Crystal record: Ba3SrCa2S6 (Cm)

This crystal was built from Ba2CaS3 (P-3m1) by replacing 25% of the Ba by Sr in an ordered pattern.

How was it computed?
r2SCAN: meta-GGA DFT, gave the structure
HSE06: hybrid DFT, relaxed for itself
PBEsol: plane-wave DFT, relaxed for itself

Computing times, on virtual CPUs of a shared AMD EPYC server
Method | k-points | One run
r2SCAN | 6×6×6 | 5 min on 1 CPU
PBEsol | 6×6×6 | 2.9 min on 1 CPU
HSE06 | 4×4×4 | 2.1 min on 4 CPUs
One run is the wall time to compute the 12-atom cell from scratch, at fixed geometry with those k-points, plus any analysis of its bands, orbitals and charges, which differs between methods. Semilocal runs correct the energies, forces and stresses of HSE06 for a coarse k-mesh, and a single run's time leaves them out.

The formation energy's elemental references include the S8 molecule. The HSE06 k-mesh is coarse, which can put its gap about 0.05 eV off.

What does the calculation predict?
Property | Method and value
Band gap (eV) | r2SCAN gives 2.56, HSE06 gives 3.12, PBEsol gives 1.98
Formation energy (eV/atom) | r2SCAN gives −2.420, HSE06 gives −2.283, PBEsol gives −2.151
Volume per atom (Å³) | r2SCAN gives 28.71, HSE06 gives 28.58, PBEsol gives 27.60
Mean static permittivity | r2SCAN gives 12.4, PBEsol gives 13.6

In r2SCAN the gap is indirect; the valence edge is mainly S p; the conduction edge is mainly Ba d.

What is known of its stability?
At 0 K, r2SCAN finds no imaginary vibration at the zone centre. Its r2SCAN energy of mixing from Ba2CaS3 and Sr2CaS3 in the P-3m1 structure is +7 meV/atom.

Where are the atoms?
data_Ba3SrCa2S6
_symmetry_space_group_name_H-M 'Cm'
_symmetry_Int_Tables_number 8
_cell_length_a 22.566
_cell_length_b 4.319
_cell_length_c 7.493
_cell_angle_alpha 90
_cell_angle_beta 109.38
_cell_angle_gamma 90
loop_
_atom_site_label
_atom_site_fract_x
_atom_site_fract_y
_atom_site_fract_z
S1 0.2483 0 0.2562
S2 0.7452 0 0.7373
S3 0.4297 0 0.7666
S4 0.9273 0 0.2575
S5 0.5761 0 0.2509
S6 0.0735 0 0.7313
Ca1 0.0016 0 0.0045
Ca2 0.5015 0 0.499
Sr1 0.1612 0 0.4943
Ba1 0.6604 0 0.9937
Ba2 0.8389 0 0.5071
Ba3 0.3364 0 0.0016